Computed properties of K2AcLaTe4 (P2/m)

K2AcLaTe4 was derived from K2AcLaS4 (P2/m) by replacing S by Te.

Method
Our DFT code relaxed the cell in r2SCAN, with our DFT code's soft PAW datasets, plane waves to 590 eV, Gaussian smearing of 0.02 eV. That geometry also served for the hybrid HSE06 (VASP). A copy was also relaxed with PBEsol (our DFT code) and the machine-learned potential MACE-MPA-0.

Computing times, on virtual CPUs of a shared AMD EPYC server
Method | k-points | One run
r2SCAN (our DFT code) | 3×5×3 | 78 s on 1 CPU
PBEsol (our DFT code) | 3×5×3 | 60 s on 1 CPU
r2SCAN+D3(BJ) (our DFT code) | 3×5×3 | 39 s on 1 CPU
DD-r2SCANH (our DFT code) | 2×3×2 | 57 s on 2 CPUs
HSE06 (VASP) | 2×3×2 | not given
MACE-MPA-0 | n/a | under 1 s on 1 CPU
One run is the wall time to compute the 8-atom cell from scratch, at fixed geometry with those k-points, plus any analysis of its bands, orbitals and charges, which differs between methods. One run of DD-r2SCANH (our DFT code) leaves out the run for its permittivity. Semilocal runs correct the energies, forces and stresses of HSE06 (VASP) for a coarse k-mesh, and a single run's time leaves them out.

Spin-orbit coupling is left out of the properties listed below, though the crystal holds Ac and Te. The HSE06 k-mesh is coarse, which can put its gap about 0.05 eV off.

Structure
{"space_group": "P2/m (No. 10)", "abc_angstrom": [8.286, 4.785, 8.632], "angles": [90, 108.66, 90], "sites": [["Te", "2m", 0.2334, 0, 0.7194], ["Te", "2n", 0.2523, 0.5, 0.2765], ["K", "1a", 0, 0, 0], ["K", "1e", 0.5, 0.5, 0], ["La", "1f", 0, 0.5, 0.5], ["Ac", "1g", 0.5, 0, 0.5]]}

K has 6 Te at 3.55 to 3.61 Å; La has 6 Te at 3.27 Å; Ac has 6 Te at 3.34 Å.

Stability
At 0 K, r2SCAN finds no imaginary vibration at the zone centre.

Properties
Property | r2SCAN | HSE06 | PBEsol | MACE-MPA-0
Band gap (eV) | 2.10 | 2.38 | 1.62 | n/a
Formation energy (eV/atom) | −1.773 | n/a | −1.448 | −1.526
Volume per atom (Å³) | 40.54 | n/a | 38.84 | 41.12
Mean static permittivity | 11.6 | n/a | 12.8 | n/a
Bulk modulus (GPa) | n/a | n/a | 26 | 26
Harmonic-mean hole mass (m_e) | 0.52 | 0.47 | 0.45 | n/a

In r2SCAN the gap is nearly direct; the valence edge is mainly Te p; the conduction edge is mainly La d and Ac d.